Relaxed structures: SrAgSeF

Films of SrAgSeF with (100) faces were cut to different thicknesses. Each has the bulk's composition, and bare surfaces. Indices refer to the conventional cell of the ordered crystal (P4/nmm). The in-plane lattice was held at the bulk's, and all atoms relaxed.

The (100) surface of SrAgSeF (P4/nmm), 4.2 Å film, relaxed in PBE (Quantum ESPRESSO):
8
Lattice="4.2023 0 0 0 9.3647 0 0 0 15.1011" pbc="T T F"
Se 0 3.325 5.974
Ag 2.101 4.81 6.635
F 2.101 8.714 6.737
Sr 2.101 1.62 7.505
Sr 0 7.745 7.596
F 0 0.651 8.365
Ag 0 4.554 8.466
Se 2.101 6.039 9.128

The (100) surface of SrAgSeF (P4/nmm), 6.3 Å film, relaxed in PBE (Quantum ESPRESSO):
12
Lattice="4.2023 0 0 0 9.3647 0 0 0 17.2021" pbc="T T F"
Se 0 3.039 6.286
F 2.101 9.112 6.414
Ag 2.101 4.53 6.707
Sr 0 8.082 6.712
F 0 0.201 8.601
Sr 2.101 1.628 8.601
Ag 0 4.36 8.601
Se 2.101 6.606 8.601
Ag 2.101 4.53 10.495
Sr 0 8.082 10.491
F 2.101 9.112 10.788
Se 0 3.039 10.916

The (100) surface of SrAgSeF (P4/nmm), 8.4 Å film, relaxed in PBE (Quantum ESPRESSO):
16
Lattice="4.2023 0 0 0 9.3647 0 0 0 19.3032" pbc="T T F"
Se 0 2.876 6.408
F 2.101 9.069 6.474
Ag 2.101 4.394 6.733
Sr 0 7.976 6.768
Sr 2.101 1.414 8.429
Se 2.101 6.496 8.494
F 0 0.029 8.653
Ag 0 4.468 8.651
F 2.101 9.336 10.65
Ag 2.101 4.897 10.652
Se 0 2.868 10.809
Sr 0 7.95 10.874
Sr 2.101 1.389 12.535
Ag 0 4.971 12.57
F 0 0.295 12.829
Se 2.101 6.489 12.895

The (100) surface of SrAgSeF (P4/nmm), 10.5 Å film, relaxed in PBE (Quantum ESPRESSO):
20
Lattice="4.2023 0 0 0 9.3647 0 0 0 21.4042" pbc="T T F"
Se 0 3.038 6.349
F 2.101 9.047 6.439
Ag 2.101 4.513 6.74
Sr 0 7.956 6.753
Sr 2.101 1.517 8.424
F 0 0.114 8.563
Se 2.101 6.572 8.634
Ag 0 4.574 8.652
F 2.101 0.106 10.702
Se 0 2.817 10.702
Ag 2.101 4.685 10.702
Sr 0 8.146 10.702
F 0 0.114 12.842
Ag 0 4.574 12.752
Se 2.101 6.572 12.77
Sr 2.101 1.517 12.98
Ag 2.101 4.513 14.664
Sr 0 7.956 14.651
F 2.101 9.047 14.966
Se 0 3.038 15.055
